Relaxed structures: MgZnSe2

In MgZnSe2, every Mg atom was replaced by Be or Ca. Each began in the structure of MgZnSe2, and the atoms and the lattice relaxed within its symmetry.

MgZnSe2 (P3m1), relaxed in rSCAN (VASP):
{"group": "P3m1", "cell": {"a": 4.098, "c": 6.719}, "sites": [["Mg", "1b", "1/3", "2/3", 0.5048], ["Se", "1b", "1/3", "2/3", 0.8891], ["Se", "1c", "2/3", "1/3", 0.3719], ["Zn", "1c", "2/3", "1/3", 0.0063]]}

BeZnSe2 (P3m1), relaxed in PBEsol (Quantum ESPRESSO):
{"group": "P3m1", "cell": {"a": 3.794, "c": 6.283}, "sites": [["Be", "1b", "1/3", "2/3", 0.5053], ["Se", "1b", "1/3", "2/3", 0.8587], ["Se", "1c", "2/3", "1/3", 0.3968], ["Zn", "1c", "2/3", "1/3", 0.0112]]}

BeZnSe2 (P3m1), relaxed in rSCAN (VASP):
{"group": "P3m1", "cell": {"a": 3.819, "c": 6.314}, "sites": [["Be", "1b", "1/3", "2/3", 0.5066], ["Se", "1b", "1/3", "2/3", 0.8594], ["Se", "1c", "2/3", "1/3", 0.3962], ["Zn", "1c", "2/3", "1/3", 0.0097]]}

CaZnSe2 (P3m1), relaxed in PBE (VASP):
{"group": "P3m1", "cell": {"a": 4.323, "c": 7.283}, "sites": [["Ca", "1b", "1/3", "2/3", 0.5091], ["Se", "1b", "1/3", "2/3", 0.9064], ["Se", "1c", "2/3", "1/3", 0.3478], ["Zn", "1c", "2/3", "1/3", 0.0088]]}

CaZnSe2 (P3m1), relaxed in rSCAN (VASP):
{"group": "P3m1", "cell": {"a": 4.268, "c": 7.244}, "sites": [["Ca", "1b", "1/3", "2/3", 0.5108], ["Se", "1b", "1/3", "2/3", 0.9072], ["Se", "1c", "2/3", "1/3", 0.3453], ["Zn", "1c", "2/3", "1/3", 0.0088]]}
